Relaxed structures: NaLuPd6O8

One point defect at a time was put into NaLuPd6O8: Pd vacancy; Na-on-Pd antisite; O interstitial. The perfect cell has 32 atoms. Its lattice was held, and the atoms relaxed.

NaLuPd6O8 (Pm-3), relaxed in r2SCAN:
{"group": "Pm-3", "cell": {"a": 5.743}, "sites": [["Lu", "1b", 0.5, 0.5, 0.5], ["Na", "1a", 0, 0, 0], ["O", "8i", 0.2615, 0.2615, 0.2615], ["Pd", "6f", 0, 0.5, 0.25]]}

NaLuPd6O8 (Pm-3), relaxed in PBEsol:
{"group": "Pm-3", "cell": {"a": 5.711}, "sites": [["Lu", "1b", 0.5, 0.5, 0.5], ["Na", "1a", 0, 0, 0], ["O", "8i", 0.2612, 0.2612, 0.2612], ["Pd", "6f", 0, 0.5, 0.2504]]}

NaLuPd6O8 (Pm-3), relaxed in r2SCAN+D3(BJ)-ATM:
{"group": "Pm-3", "cell": {"a": 5.73}, "sites": [["Lu", "1b", 0.5, 0.5, 0.5], ["Na", "1a", 0, 0, 0], ["O", "8i", 0.2613, 0.2613, 0.2613], ["Pd", "6f", 0, 0.5, 0.2498]]}

A neutral Pd vacancy in NaLuPd6O8 (Pm-3), 32-atom cell, relaxed in r2SCAN:
{"group": "Fmm2", "cell": {"a": 11.485, "b": 11.485, "c": 11.485}, "sites": [["Lu", "8c", 0, 0.24, 0.9923], ["Na", "8d", 0.23, 0, 0.7603], ["O", "16e", 0.118, 0.1314, 0.1169], ["O", "16e", 0.1187, 0.1307, 0.6205], ["O", "16e", 0.1191, 0.13, 0.3806], ["O", "16e", 0.1238, 0.1353, 0.8806], ["Pd", "4a", 0, 0, 0.1224], ["Pd", "4a", 0, 0, 0.3747], ["Pd", "4a", 0, 0, 0.6268], ["Pd", "16e", 0.1273, 0.2491, 0.251], ["Pd", "16e", 0.2495, 0.1274, 0.4994]]}

A neutral Pd vacancy in NaLuPd6O8 (Pm-3), 32-atom cell, relaxed in PBEsol:
{"group": "Fmm2", "cell": {"a": 11.423, "b": 11.423, "c": 11.423}, "sites": [["Lu", "8c", 0, 0.2402, 0.9924], ["Na", "8d", 0.2322, 0, 0.7595], ["O", "16e", 0.1182, 0.1311, 0.1176], ["O", "16e", 0.1185, 0.1308, 0.62], ["O", "16e", 0.1193, 0.13, 0.3805], ["O", "16e", 0.1237, 0.1345, 0.8806], ["Pd", "4a", 0, 0, 0.1237], ["Pd", "4a", 0, 0, 0.3748], ["Pd", "4a", 0, 0, 0.6252], ["Pd", "16e", 0.127, 0.2494, 0.2511], ["Pd", "16e", 0.2496, 0.1276, 0.4995]]}

A neutral Pd vacancy in NaLuPd6O8 (Pm-3), 32-atom cell, relaxed in r2SCAN+D3(BJ)-ATM:
{"group": "Fmm2", "cell": {"a": 11.459, "b": 11.459, "c": 11.459}, "sites": [["Lu", "8c", 0, 0.2399, 0.9923], ["Na", "8d", 0.2307, 0, 0.7599], ["O", "16e", 0.1182, 0.1312, 0.1172], ["O", "16e", 0.1188, 0.1306, 0.6205], ["O", "16e", 0.1192, 0.13, 0.3805], ["O", "16e", 0.1236, 0.1347, 0.8805], ["Pd", "4a", 0, 0, 0.1227], ["Pd", "4a", 0, 0, 0.3746], ["Pd", "4a", 0, 0, 0.627], ["Pd", "16e", 0.1273, 0.2493, 0.251], ["Pd", "16e", 0.2496, 0.1272, 0.4993]]}

A neutral Na-on-Pd antisite in NaLuPd6O8 (Pm-3), 32-atom cell, spin-polarized, relaxed in r2SCAN:
{"group": "Fmm2", "cell": {"a": 11.485, "b": 11.485, "c": 11.485}, "sites": [["Lu", "8c", 0, 0.2477, 0.9969], ["Na", "4a", 0, 0, 0.8593], ["Na", "8d", 0.248, 0, 0.7533], ["O", "16e", 0.1181, 0.1314, 0.1176], ["O", "16e", 0.119, 0.1301, 0.6215], ["O", "16e", 0.1194, 0.1289, 0.3807], ["O", "16e", 0.1242, 0.1385, 0.8831], ["Pd", "4a", 0, 0, 0.1229], ["Pd", "4a", 0, 0, 0.3742], ["Pd", "4a", 0, 0, 0.6237], ["Pd", "16e", 0.127, 0.248, 0.2515], ["Pd", "16e", 0.249, 0.1272, 0.5005]]}

A neutral Na-on-Pd antisite in NaLuPd6O8 (Pm-3), 32-atom cell, spin-polarized, relaxed in PBEsol:
{"group": "Fmm2", "cell": {"a": 11.423, "b": 11.423, "c": 11.423}, "sites": [["Lu", "8c", 0, 0.2481, 0.9969], ["Na", "4a", 0, 0, 0.859], ["Na", "8d", 0.2482, 0, 0.7532], ["O", "16e", 0.1181, 0.1313, 0.1179], ["O", "16e", 0.1191, 0.13, 0.6214], ["O", "16e", 0.1198, 0.1287, 0.3805], ["O", "16e", 0.1244, 0.1386, 0.8832], ["Pd", "4a", 0, 0, 0.1237], ["Pd", "4a", 0, 0, 0.3743], ["Pd", "4a", 0, 0, 0.6223], ["Pd", "16e", 0.1268, 0.248, 0.2515], ["Pd", "16e", 0.2489, 0.1276, 0.5008]]}

A neutral Na-on-Pd antisite in NaLuPd6O8 (Pm-3), 32-atom cell, spin-polarized, relaxed in r2SCAN+D3(BJ)-ATM:
{"group": "Fmm2", "cell": {"a": 11.459, "b": 11.459, "c": 11.459}, "sites": [["Lu", "8c", 0, 0.2476, 0.9969], ["Na", "4a", 0, 0, 0.859], ["Na", "8d", 0.2479, 0, 0.7533], ["O", "16e", 0.1183, 0.1312, 0.1178], ["O", "16e", 0.1191, 0.13, 0.6216], ["O", "16e", 0.1196, 0.1288, 0.3806], ["O", "16e", 0.1241, 0.1382, 0.883], ["Pd", "4a", 0, 0, 0.123], ["Pd", "4a", 0, 0, 0.3741], ["Pd", "4a", 0, 0, 0.6238], ["Pd", "16e", 0.127, 0.2481, 0.2515], ["Pd", "16e", 0.249, 0.127, 0.5006]]}

A neutral O interstitial in NaLuPd6O8 (Pm-3), 32-atom cell, relaxed in r2SCAN:
33
Lattice="5.7426 0 5.7426 0 5.7426 5.7426 -5.7426 0 5.7426" pbc="T T T"
Pd 1.457 0.023 2.922
O -1.558 1.544 4.132
O 1.485 1.547 4.294
Pd -0.061 2.891 4.28
Na 0.119 0.103 5.702
Pd -2.814 1.463 5.719
Pd 2.905 1.439 5.781
O 4.502 1.141 7.019
O -1.432 1.593 7.228
Pd 0.046 2.915 7.189
O -4.016 1.459 7.292
O 1.564 1.537 7.298
O -1.496 4.203 7.254
O 1.513 4.303 7.272
Pd -1.456 0.157 8.629
Lu -2.867 2.914 8.647
Pd -1.423 5.709 8.57
Lu 2.654 2.907 8.822
O -1.53 1.559 10.03
O -4.32 4.229 9.952
O -1.567 4.297 9.985
O 4.172 4.301 9.956
O 1.416 1.47 10.052
Pd -0.063 2.909 10.118
O 1.413 4.302 10.079
Pd -2.99 4.488 11.403
Pd 2.856 4.315 11.519
O -1.51 4.816 12.731
Pd 0.139 2.588 12.937
O 1.494 4.185 13.019
O -1.541 3.453 13.073
Pd 1.406 5.736 14.358
Na 0.002 5.629 17.11

A neutral O interstitial in NaLuPd6O8 (Pm-3), 32-atom cell, relaxed in PBEsol:
33
Lattice="5.7113 0 5.7113 0 5.7113 5.7113 -5.7113 0 5.7113" pbc="T T T"
Pd 1.452 0.02 2.905
O -1.544 1.531 4.115
O 1.482 1.536 4.271
Pd -0.055 2.873 4.254
Na 0.113 0.101 5.67
Pd -2.801 1.457 5.685
Pd 2.885 1.434 5.753
O 4.467 1.143 6.99
O -1.43 1.585 7.188
Pd 0.042 2.899 7.151
O -1.485 4.187 7.211
O 1.5 4.28 7.227
O -3.995 1.45 7.252
O 1.544 1.525 7.251
Pd -1.418 5.68 8.53
Pd -1.455 0.156 8.588
Lu -2.845 2.898 8.603
Lu 2.639 2.888 8.771
O -4.293 4.204 9.891
O -1.546 4.279 9.938
O 4.153 4.275 9.899
O -1.515 1.547 9.987
O 1.409 1.454 9.995
O 1.407 4.279 10.024
Pd -0.055 2.89 10.06
Pd -2.975 4.467 11.34
Na -5.709 5.603 11.312
Pd 2.843 4.287 11.452
O -1.513 4.798 12.665
Pd 0.142 2.577 12.87
O 1.485 4.161 12.943
O -1.531 3.431 12.992
Pd 1.399 5.702 14.275

A neutral O interstitial in NaLuPd6O8 (Pm-3), 32-atom cell, relaxed in r2SCAN+D3(BJ)-ATM:
33
Lattice="5.7295 0 5.7295 0 5.7295 5.7295 -5.7295 0 5.7295" pbc="T T T"
Pd 1.453 0.024 2.916
O -1.555 1.54 4.121
O 1.48 1.544 4.286
Pd -0.061 2.885 4.271
Na 0.118 0.104 5.69
Pd -2.807 1.459 5.704
Pd 2.898 1.436 5.768
O 4.495 1.136 6.999
O -1.426 1.588 7.208
Pd 0.047 2.908 7.171
O -1.492 4.193 7.236
O -4.005 1.455 7.275
O 1.56 1.533 7.281
O 1.509 4.295 7.255
Pd -1.451 0.156 8.609
Lu -2.86 2.907 8.628
Pd -1.419 5.696 8.55
Lu 2.645 2.902 8.803
O -4.311 4.219 9.929
O 4.163 4.293 9.934
O 1.411 1.464 10.032
O -1.526 1.555 10.008
O -1.562 4.289 9.964
Pd -0.063 2.902 10.097
O 1.406 4.295 10.06
Na -5.725 5.614 11.34
Pd -2.983 4.478 11.377
Pd 2.849 4.307 11.493
O -1.504 4.805 12.701
Pd 0.139 2.581 12.908
O -1.54 3.444 13.044
O 1.488 4.177 12.989
Pd 1.402 5.723 14.325
